Relaxed structures: In2AlP2As

In In2AlP2As, every In atom was replaced by Ga or Sb. Each began in the structure of In2AlP2As, and the atoms and the lattice relaxed within its symmetry.

Ga2AlP2As (I-4m2), held on the lattice of In2AlP2As, relaxed in PBEsol (VASP):
{"group": "I-4m2", "cell": {"a": 4.107, "c": 17.389}, "sites": [["Al", "2b", 0, 0, 0.5], ["As", "2d", 0, 0.5, 0.75], ["Ga", "4e", 0, 0, 0.1628], ["P", "4f", 0, 0.5, 0.081]]}
